Orthorhombic PdFe2 from first principles

PdFe2 was built from PdNi2 (Immm; itself made from Ni by substitution) by replacing Ni by Fe.

PBEsol: plane-wave DFT (VASP), gave the structure
r2SCAN: meta-GGA DFT (GPAW), at the PBEsol geometry

Computing times, on virtual CPUs of a shared server
Method | k-points | One run
PBEsol (VASP) | 14×14×14 | not given
r2SCAN (GPAW) | 14×14×14 | 14 min on 8 CPUs
One run is the wall time to compute the 3-atom cell from scratch, at fixed geometry with those k-points, plus any analysis of its bands, orbitals and charges, which differs between methods.

The cell's proportions changed by 32% as it relaxed. Relaxed with PBEsol (Quantum ESPRESSO) in place of PBEsol (VASP), this cell has proportions that differ by 6%, so its geometry is uncertain. The density of states is a broadened average over interpolated bands, and can be 20% or more from the value at the Fermi level itself. The Fermi velocity is from interpolated bands, which at times puts it 10 to 20% too low. Bulk PdFe2 was computed with parallel spins. At its relaxed geometry under PBEsol, the lower of two antiparallel starts ends within 15 meV per magnetic atom, so the true order is left open.

The crystal is orthorhombic (Immm). Its primitive cell in extended XYZ format, in Å:
3
Lattice="0 -2.7833 0 0 0 3.0615 -4.4621 1.3916 -1.5307" pbc="T T T"
Fe -1.59 -1.392 1.531
Fe -2.872 0 0
Pd 0 0 0

Formation energy (eV/atom): PBEsol gives 0.063
Spin moment per atom (μB): PBEsol gives 1.96, r2SCAN gives 2.08
Volume per atom (Å³): PBEsol gives 12.67
Density of states at E_F (states/eV per atom): PBEsol gives 0.93, r2SCAN gives 0.72
Mean Fermi velocity (10⁵ m/s): PBEsol gives 3.2, r2SCAN gives 4.1

It has no band gap in PBEsol, and the states at the Fermi level are mainly Fe d. Local-orbital vdW-DF2 in the program SIESTA disagrees on the volume per atom, giving 14.58 Å³.

At 0 K, local-orbital vdW-DF2 in the program SIESTA finds no imaginary vibration at the zone centre. The machine-learned potential PET-OMat-S relaxes the crystal into a higher symmetry, or very nearly so. In PBEsol it is unstable against its elements.